Computed properties of CaRh2Al2 (P4/nmm)

The starting structure is a calculated one from the Open Quantum Materials Database.

We optimised the atoms and lattice with plane-wave r2SCAN in VASP, keeping the symmetry. For comparison we relaxed it with PBEsol (VASP) and the machine-learned potential PET-MAD-S 1.6.

Computing times, on virtual CPUs of a shared Intel Xeon server
Method | k-points | One run
r2SCAN (VASP) | 7×7×3 | not given
r2SCAN (GPAW) | 7×7×3 | 5.7 min on 8 CPUs
PBEsol (VASP) | 7×7×3 | not given
r2SCAN+rVV10 (VASP) | 7×7×3 | not given
TASK (VASP) | 7×7×3 | not given
PET-MAD-S 1.6 | n/a | under 1 s on 1 CPU
PBEsol+DMFT (w2dynamics) | 8×8×4 | not given
One run is the wall time to compute the 10-atom cell from scratch, at fixed geometry with those k-points, plus any analysis of its bands, orbitals and charges, which differs between methods. DMFT's k-points and times are for primitive cells, which can have fewer atoms, and one run covers its bands and all the iterations of its loop.

The density of states is a broadened average over interpolated bands, and can be 20% or more from the value at the Fermi level itself.

The crystal is tetragonal (P4/nmm). Its primitive cell in POSCAR format:
CaRh2Al2
1.0
4.28 0 0
0 4.28 0
0 0 9.8278
Al Ca Rh
4 2 4
Direct
0 0 0.5
0.5 0.5 0.5
0.5 0 0.8808
0 0.5 0.1192
0.5 0 0.2372
0 0.5 0.7628
0 0 0
0.5 0.5 0
0.5 0 0.6275
0 0.5 0.3725

Property | Method and value
Formation energy (eV/atom) | r2SCAN gives −0.853, PBEsol gives −0.752, PET-MAD-S 1.6 gives −0.823
Volume per atom (Å³) | r2SCAN gives 18.00, PBEsol gives 17.76, PET-MAD-S 1.6 gives 18.10
Bulk modulus (GPa) | PBEsol gives 111, PET-MAD-S 1.6 gives 100
Density of states at E_F (states/eV per atom) | r2SCAN gives 0.35, PBEsol gives 0.37
Shear modulus (GPa) | PBEsol gives 35, PET-MAD-S 1.6 gives 35
Debye temperature from elasticity (K) | PBEsol gives 320, PET-MAD-S 1.6 gives 321
Highest phonon at Γ (cm⁻¹) | PBEsol gives 358, PET-MAD-S 1.6 gives 343

It has no band gap in r2SCAN. Dynamical mean-field theory (PBEsol+DMFT in w2dynamics; U = 4.5 eV and J = 0.67 eV on Rh d) describes the paramagnet at 600 K. Such results depend on U and J. The paramagnet is a Fermi liquid. It has a mass enhancement of 1.0 and no large unscreened d moment.

At 0 K, PBEsol finds no imaginary vibration at the zone centre.